Relaxed structures: Pb2Sn3HgTe6

A uniaxial stress strained Pb2Sn3HgTe6 along [010]. Positive strain is tensile. Indices refer to the conventional cell of the ordered crystal (C2/m). On the hexagonal axes of the simpler crystal in which Hg and Pb aren't told apart, [010] is of the type <11-20>. The atoms and the rest of the lattice relaxed, so that the only stress is the imposed one.

Pb2Sn3HgTe6 (C2/m), relaxed in PBEsol (VASP):
{"group": "C2/m", "cell": {"a": 19.532, "b": 4.467, "c": 8.801, "beta": 102.93}, "sites": [["Hg", "2a", 0, 0, 0], ["Pb", "4i", 0.1652, 0.5, 0.333], ["Sn", "2c", 0, 0, 0.5], ["Sn", "4i", 0.1688, 0.5, 0.8365], ["Te", "4i", 0.0011, 0.5, 0.756], ["Te", "4i", 0.1642, 0, 0.5891], ["Te", "4i", 0.1681, 0, 0.0792]]}

Pb2Sn3HgTe6 (C2/m), -0.8% uniaxial strain along [010], relaxed in r2SCAN (VASP):
{"group": "C2/m", "cell": {"a": 19.879, "b": 4.482, "c": 8.975, "beta": 103.04}, "sites": [["Hg", "2a", 0, 0, 0], ["Pb", "4i", 0.165, 0.5, 0.3332], ["Sn", "2c", 0, 0, 0.5], ["Sn", "4i", 0.1693, 0.5, 0.8369], ["Te", "4i", 0.0001, 0.5, 0.7543], ["Te", "4i", 0.1635, 0, 0.589], ["Te", "4i", 0.1703, 0, 0.0806]]}

Pb2Sn3HgTe6 (C2/m), -0.8% uniaxial strain along [010], relaxed in PBEsol (VASP):
{"group": "C2/m", "cell": {"a": 19.543, "b": 4.432, "c": 8.849, "beta": 103.0}, "sites": [["Hg", "2a", 0, 0, 0], ["Pb", "4i", 0.1653, 0.5, 0.3331], ["Sn", "2c", 0, 0, 0.5], ["Sn", "4i", 0.1687, 0.5, 0.8366], ["Te", "4i", 0.0011, 0.5, 0.7563], ["Te", "4i", 0.1642, 0, 0.5891], ["Te", "4i", 0.1683, 0, 0.0794]]}

Pb2Sn3HgTe6 (C2/m), -1.6% uniaxial strain along [010], relaxed in r2SCAN (VASP):
{"group": "C2/m", "cell": {"a": 19.895, "b": 4.446, "c": 9.022, "beta": 103.11}, "sites": [["Hg", "2a", 0, 0, 0], ["Pb", "4i", 0.165, 0.5, 0.3331], ["Sn", "2c", 0, 0, 0.5], ["Sn", "4i", 0.1692, 0.5, 0.8368], ["Te", "4i", 0, 0.5, 0.7546], ["Te", "4i", 0.1634, 0, 0.5889], ["Te", "4i", 0.1705, 0, 0.0807]]}

Pb2Sn3HgTe6 (C2/m), -1.6% uniaxial strain along [010], relaxed in PBEsol (VASP):
{"group": "C2/m", "cell": {"a": 19.554, "b": 4.396, "c": 8.898, "beta": 103.08}, "sites": [["Hg", "2a", 0, 0, 0], ["Pb", "4i", 0.1653, 0.5, 0.3331], ["Sn", "2c", 0, 0, 0.5], ["Sn", "4i", 0.1687, 0.5, 0.8367], ["Te", "4i", 0.001, 0.5, 0.7564], ["Te", "4i", 0.1641, 0, 0.5891], ["Te", "4i", 0.1684, 0, 0.0794]]}

Pb2Sn3HgTe6 (C2/m), -2.4% uniaxial strain along [010], relaxed in r2SCAN (VASP):
{"group": "C2/m", "cell": {"a": 19.91, "b": 4.409, "c": 9.071, "beta": 103.2}, "sites": [["Hg", "2a", 0, 0, 0], ["Pb", "4i", 0.165, 0.5, 0.3331], ["Sn", "2c", 0, 0, 0.5], ["Sn", "4i", 0.1691, 0.5, 0.8369], ["Te", "4i", 0, 0.5, 0.2453], ["Te", "4i", 0.1634, 0, 0.5889], ["Te", "4i", 0.1707, 0, 0.0808]]}

Pb2Sn3HgTe6 (C2/m), -2.4% uniaxial strain along [010], relaxed in PBEsol (VASP):
{"group": "C2/m", "cell": {"a": 19.566, "b": 4.36, "c": 8.952, "beta": 103.18}, "sites": [["Hg", "2a", 0, 0, 0], ["Pb", "4i", 0.1654, 0.5, 0.3332], ["Sn", "2c", 0, 0, 0.5], ["Sn", "4i", 0.1686, 0.5, 0.8367], ["Te", "4i", 0.001, 0.5, 0.7565], ["Te", "4i", 0.164, 0, 0.5891], ["Te", "4i", 0.1685, 0, 0.0796]]}

Pb2Sn3HgTe6 (C2/m), -2.4% uniaxial strain along [010], other dimensions held, relaxed in r2SCAN (VASP):
{"group": "C2/m", "cell": {"a": 19.864, "b": 4.409, "c": 8.93, "beta": 102.98}, "sites": [["Hg", "2a", 0, 0, 0], ["Pb", "4i", 0.165, 0.5, 0.3331], ["Sn", "2c", 0, 0, 0.5], ["Sn", "4i", 0.169, 0.5, 0.8369], ["Te", "4i", 0, 0.5, 0.7555], ["Te", "4i", 0.1634, 0, 0.5891], ["Te", "4i", 0.171, 0, 0.0811]]}

Pb2Sn3HgTe6 (C2/m), -2.4% uniaxial strain along [010], other dimensions held, relaxed in PBEsol (VASP):
{"group": "C2/m", "cell": {"a": 19.533, "b": 4.36, "c": 8.802, "beta": 102.94}, "sites": [["Hg", "2a", 0, 0, 0], ["Pb", "4i", 0.1654, 0.5, 0.3331], ["Sn", "2c", 0, 0, 0.5], ["Sn", "4i", 0.1686, 0.5, 0.8367], ["Te", "4i", 0.0009, 0.5, 0.7572], ["Te", "4i", 0.164, 0, 0.5892], ["Te", "4i", 0.169, 0, 0.0799]]}
